Relaxed structures: ZrTiN2

In ZrTiN2, every Ti atom was replaced by Nb, Mo or Hf. Each began in the structure of ZrTiN2, and the atoms and the lattice relaxed within its symmetry.

ZrTiN2 (Pmmn), relaxed in r2SCAN+D3(BJ):
{"group": "Pmmn", "origin": 2, "cell": {"a": 3.11, "b": 4.426, "c": 6.226}, "sites": [["N", "2b", 0.25, 0.75, 0.1352], ["N", "2b", 0.25, 0.75, 0.6117], ["Ti", "2a", 0.25, 0.25, 0.6184], ["Zr", "2a", 0.25, 0.25, 0.1335]]}

ZrNbN2 (Pmmn), unstable to distortion according to a learned potential, relaxed in r2SCAN+D3(BJ):
{"group": "Pmmn", "origin": 2, "cell": {"a": 3.163, "b": 4.495, "c": 6.33}, "sites": [["N", "2b", 0.25, 0.75, 0.1267], ["N", "2b", 0.25, 0.75, 0.6232], ["Nb", "2a", 0.25, 0.25, 0.6199], ["Zr", "2a", 0.25, 0.25, 0.1304]]}

ZrMoN2 (Pmmn), unstable to distortion according to a learned potential, relaxed in PBEsol:
{"group": "Pmmn", "origin": 2, "cell": {"a": 3.118, "b": 4.38, "c": 6.299}, "sites": [["Mo", "2a", 0.25, 0.25, 0.6487], ["N", "2b", 0.25, 0.75, 0.1114], ["N", "2b", 0.25, 0.75, 0.5981], ["Zr", "2a", 0.25, 0.25, 0.148]]}

ZrMoN2 (Pmmn), unstable to distortion according to a learned potential, relaxed in r2SCAN+D3(BJ):
{"group": "Pmmn", "origin": 2, "cell": {"a": 3.13, "b": 4.393, "c": 6.334}, "sites": [["Mo", "2a", 0.25, 0.25, 0.6491], ["N", "2b", 0.25, 0.75, 0.1096], ["N", "2b", 0.25, 0.75, 0.5992], ["Zr", "2a", 0.25, 0.25, 0.1495]]}

ZrHfN2 (Pmmn), relaxed in r2SCAN+D3(BJ):
{"group": "Pmmn", "origin": 2, "cell": {"a": 3.204, "b": 4.541, "c": 6.441}, "sites": [["Hf", "2a", 0.25, 0.25, 0.6273], ["N", "2b", 0.25, 0.75, 0.1333], ["N", "2b", 0.25, 0.75, 0.6177], ["Zr", "2a", 0.25, 0.25, 0.122]]}

ZrMoN2 (Pmmn), held on the lattice of ZrTiN2, relaxed in r2SCAN:
{"group": "Pmmn", "origin": 2, "cell": {"a": 3.122, "b": 4.444, "c": 6.251}, "sites": [["Mo", "2a", 0.25, 0.25, 0.6484], ["N", "2b", 0.25, 0.75, 0.1103], ["N", "2b", 0.25, 0.75, 0.5999], ["Zr", "2a", 0.25, 0.25, 0.148]]}

ZrMoN2 (Pmmn), held on the lattice of ZrTiN2, relaxed in PBEsol:
{"group": "Pmmn", "origin": 2, "cell": {"a": 3.097, "b": 4.413, "c": 6.206}, "sites": [["Mo", "2a", 0.25, 0.25, 0.6477], ["N", "2b", 0.25, 0.75, 0.112], ["N", "2b", 0.25, 0.75, 0.5986], ["Zr", "2a", 0.25, 0.25, 0.1464]]}

ZrMoN2 (Pmmn), held on the lattice of ZrTiN2, relaxed in r2SCAN+D3(BJ):
{"group": "Pmmn", "origin": 2, "cell": {"a": 3.11, "b": 4.426, "c": 6.226}, "sites": [["Mo", "2a", 0.25, 0.25, 0.6482], ["N", "2b", 0.25, 0.75, 0.1102], ["N", "2b", 0.25, 0.75, 0.5995], ["Zr", "2a", 0.25, 0.25, 0.1479]]}
